Trigonal BeCd3SeTe3 from first principles

BeCd3SeTe3 was modelled from MgCd3SeTe3 (R3m; itself made from Cd4SeTe3 by substitution) by replacing Mg by Be.

How was it computed?
Structure relaxed by r2SCAN in a DFT program. Relaxed separately: the hybrid HSE06 and PBEsol.

Computing times, on virtual CPUs of a shared AMD EPYC server
Method | k-points | One run
r2SCAN | 9×9×9 | 4.8 min on 2 CPUs
PBEsol | 9×9×9 | 3.1 min on 1 CPU
r2SCAN+SOC | 9×9×9 | 7.8 min on 4 CPUs
HSE06 | 9×9×9 | 2.1 min on 16 CPUs
One run is the wall time to compute the 8-atom cell from scratch, at fixed geometry with those k-points, plus any analysis of its bands, orbitals and charges, which differs between methods.

A machine-learned potential finds that this structure, once disturbed, distorts and gains at least 78 meV per atom. Spin-orbit coupling is left out of the properties listed below, though the crystal holds Te.

Where are the atoms?
The crystal is trigonal (R3m). Its primitive cell in JSON:
{"lattice_angstrom": [[-2.2017, 0.0, 3.8134], [-4.4034, 0.0, 0.0], [2.2017, -14.6245, -1.2711]], "species": ["Be", "Se", "Cd", "Cd", "Cd", "Te", "Te", "Te"], "fractional": [[0.2519, 0.2519, 0.7556], [0.9313, 0.9313, 0.794], [0.9915, 0.9915, 0.9746], [0.5047, 0.5047, 0.514], [0.7481, 0.7481, 0.2444], [0.1971, 0.1971, 0.5914], [0.441, 0.441, 0.3229], [0.6844, 0.6844, 0.0532]]}

What does the calculation predict?
Property | Method and value
Band gap (eV) | r2SCAN gives 1.03, HSE06 gives 1.36, PBEsol gives 0.56
Formation energy (eV/atom) | r2SCAN gives −0.469, HSE06 gives −0.487, PBEsol gives −0.309
Volume per atom (Å³) | r2SCAN gives 30.70, HSE06 gives 30.67, PBEsol gives 29.76
Harmonic-mean electron mass (m_e) | r2SCAN gives 0.138, HSE06 gives 0.146

In r2SCAN the gap is direct; the valence edge is mainly Te p.

What is known of its stability?
At 0 K, r2SCAN finds no imaginary vibration at the zone centre.